Computed properties of NaPtAl2 (Fm-3m)

This crystal was derived from LiPtAl2 (Fm-3m) by replacing Li by Na.

Quantum ESPRESSO relaxed the cell in PBEsol, with GBRV 1.5 ultrasoft PBEsol pseudopotentials, cutoffs of 50 Ry for the orbitals and 400 Ry for the density, and Gaussian smearing of 0.1 eV. A copy was also relaxed with the machine-learned potential PET-OMAD-S and SCAN (VASP).

Computing times, on virtual CPUs of a shared Intel Xeon server
Method | k-points | One run
PBEsol (Quantum ESPRESSO) | 10×10×10 | 90 s on 1 CPU
SCAN (VASP) | 10×10×10 | not given
PET-OMAD-S | n/a | under 1 s on 1 CPU
One run is the wall time to compute the 4-atom cell from scratch, at fixed geometry with those k-points, plus any analysis of its bands, orbitals and charges, which differs between methods.

The thermal expansion is from quasi-harmonic theory to first order, for the perfect crystal. Against 85 measured crystals, PBEsol's mean coefficient was typically 8% off in insulators and 12% in metals, mostly too low, and one time in ten a quarter off or more. The phonons were computed in supercells, with k-meshes of their own and a smearing of 0.3 eV. The learned potential's expansion is only a rough guide: typically 10% off PBEsol's, and at times a third or more. A metal's electrons add a small part, which the learned potential leaves out. The heat capacity is that of harmonic phonons and any free electrons at the static lattice, with the work of expansion. Against 97 measured crystals, PBEsol's heat capacity was typically 1.5% off, and one time in ten 5% or more.

The crystal is cubic (Fm-3m). Its primitive cell in extended XYZ format, in Å:
4
Lattice="0 3.1296 3.1296 3.1296 0 3.1296 3.1296 3.1296 0" pbc="T T T"
Na 0 0 0
Al 1.565 1.565 1.565
Al 4.694 4.694 4.694
Pt 3.13 3.13 3.13

At 0 K, PBEsol finds no imaginary vibration at the zone centre.

Method | Formation energy (eV/atom) | Volume per atom (Å³) | Mean linear thermal expansion coefficient at 300 K (10⁻⁶/K) | Heat capacity at constant pressure at 300 K (J/(K·mol of atoms))
PBEsol | −0.428 | 15.33 | 15.6 | 23.5
PET-OMAD-S | −0.440 | 15.36 | 15.0 | 23.2
SCAN | −0.645 | 15.12 | n/a | n/a

It has no band gap in PBEsol.